Relaxed structures: Sr2HfRuO6

In Sr2HfRuO6, every Ru atom was replaced by Sn, Ta or Pb. Each began in the structure of Sr2HfRuO6, and the atoms and the lattice relaxed within its symmetry.

Sr2HfRuO6 (I4/m), spin-polarized, relaxed in AM05 (SIESTA):
{"group": "I4/m", "cell": {"a": 5.631, "c": 8.052}, "sites": [["Hf", "2a", 0, 0, 0], ["O", "4e", 0, 0, 0.2543], ["O", "8h", 0.2091, 0.2819, 0.5], ["Ru", "2b", 0, 0, 0.5], ["Sr", "4d", 0, 0.5, 0.25]]}

Sr2HfSnO6 (I4/m), relaxed in AM05 (SIESTA):
{"group": "I4/m", "cell": {"a": 5.721, "c": 8.263}, "sites": [["Hf", "2a", 0, 0, 0], ["O", "4e", 0, 0, 0.2488], ["O", "8h", 0.196, 0.6979, 0], ["Sn", "2b", 0, 0, 0.5], ["Sr", "4d", 0, 0.5, 0.25]]}

Sr2HfTaO6 (I4/m), relaxed in r2SCAN (VASP):
{"group": "I4/m", "cell": {"a": 5.713, "c": 8.189}, "sites": [["Hf", "2a", 0, 0, 0], ["O", "4e", 0, 0, 0.253], ["O", "8h", 0.2082, 0.2852, 0.5], ["Sr", "4d", 0, 0.5, 0.25], ["Ta", "2b", 0, 0, 0.5]]}

Sr2HfTaO6 (I4/m), relaxed in PBEsol (Quantum ESPRESSO):
{"group": "I4/m", "cell": {"a": 5.672, "c": 8.152}, "sites": [["Hf", "2a", 0, 0, 0], ["O", "4e", 0, 0, 0.2535], ["O", "8h", 0.203, 0.2892, 0.5], ["Sr", "4d", 0, 0.5, 0.25], ["Ta", "2b", 0, 0, 0.5]]}

Sr2HfTaO6 (I4/m), relaxed in AM05 (SIESTA):
{"group": "I4/m", "cell": {"a": 5.701, "c": 8.166}, "sites": [["Hf", "2a", 0, 0, 0], ["O", "4e", 0, 0, 0.2536], ["O", "8h", 0.2079, 0.2844, 0.5], ["Sr", "4d", 0, 0.5, 0.25], ["Ta", "2b", 0, 0, 0.5]]}

Sr2HfPbO6 (I4/m), unstable to distortion according to a learned potential, relaxed in r2SCAN (VASP):
{"group": "I4/m", "cell": {"a": 5.799, "c": 8.416}, "sites": [["Hf", "2a", 0, 0, 0], ["O", "4e", 0, 0, 0.2441], ["O", "8h", 0.1833, 0.6951, 0], ["Pb", "2b", 0, 0, 0.5], ["Sr", "4d", 0, 0.5, 0.25]]}

Sr2HfPbO6 (I4/m), unstable to distortion according to a learned potential, relaxed in AM05 (SIESTA):
{"group": "I4/m", "cell": {"a": 5.804, "c": 8.451}, "sites": [["Hf", "2a", 0, 0, 0], ["O", "4e", 0, 0, 0.2429], ["O", "8h", 0.1779, 0.6924, 0], ["Pb", "2b", 0, 0, 0.5], ["Sr", "4d", 0, 0.5, 0.25]]}

Sr2HfPbO6 (I4/m), held on the lattice of Sr2HfRuO6, relaxed in r2SCAN (VASP):
{"group": "I4/m", "cell": {"a": 5.643, "c": 8.078}, "sites": [["Hf", "2a", 0, 0, 0], ["O", "4e", 0, 0, 0.2457], ["O", "8h", 0.1796, 0.6905, 0], ["Pb", "2b", 0, 0, 0.5], ["Sr", "4d", 0, 0.5, 0.25]]}

Sr2HfPbO6 (I4/m), held on the lattice of Sr2HfRuO6, relaxed in AM05 (SIESTA):
{"group": "I4/m", "cell": {"a": 5.631, "c": 8.053}, "sites": [["Hf", "2a", 0, 0, 0], ["O", "4e", 0, 0, 0.2448], ["O", "8h", 0.1747, 0.6877, 0], ["Pb", "2b", 0, 0, 0.5], ["Sr", "4d", 0, 0.5, 0.25]]}
